Orthorhombic MnFe2Co3Ni6 from first principles

This crystal was built from MnFe2Pt3Ni6 (Pmm2; itself made from Ni3Fe by substitution) by replacing Pt by Co.

Structure relaxed by PBEsol in a DFT program. Relaxed separately: the machine-learned potential PET-OMat-S.

Computing times, on virtual CPUs of a shared Intel Xeon (Granite Rapids) server
Method | k-points | One run
PBEsol | 8×8×3 | 88 s on 12 CPUs
PET-OMat-S | n/a | under 1 s on 1 CPU
One run is the wall time to compute the 12-atom cell from scratch, at fixed geometry with those k-points, plus any analysis of its bands, orbitals and charges, which differs between methods.

The density of states is a broadened average over interpolated bands, and can be 20% or more from the value at the Fermi level itself. The formation energy's elemental references include antiferromagnetic fcc Mn. The spins were started parallel, and another order may lie lower.

Orthorhombic, Pmm2 (No. 25), with a = 3.494 Å, b = 3.528 Å, c = 10.355 Å
Mn 1a (0, 0, 0.3334)
Fe 1a (0, 0, 0.9998), 1a (0, 0, 0.6667)
Ni 1b (0, 1/2, 0.8327), 1d (1/2, 1/2, 0.9990), 1b (0, 1/2, 0.5027), 1d (1/2, 1/2, 0.6679), 1c (1/2, 0, 0.1646), 1d (1/2, 1/2, 0.3330)
Co 1c (1/2, 0, 0.8343), 1c (1/2, 0, 0.5026), 1b (0, 1/2, 0.1633)

Property | Method and value
Formation energy (eV/atom) | PBEsol gives −0.042, PET-OMat-S gives −0.061
Spin moment per atom (μB) | PBEsol gives 1.37
Volume per atom (Å³) | PBEsol gives 10.64, PET-OMat-S gives 11.07
Bulk modulus (GPa) | PET-OMat-S gives 179
Density of states within 0.4 eV of E_F (states/eV per atom) | PBEsol gives 0.95

It has no band gap in PBEsol, and the states at the Fermi level are mainly Co d and Ni d.

At 0 K, PET-OMat-S finds no imaginary vibration in a supercell of 48 atoms.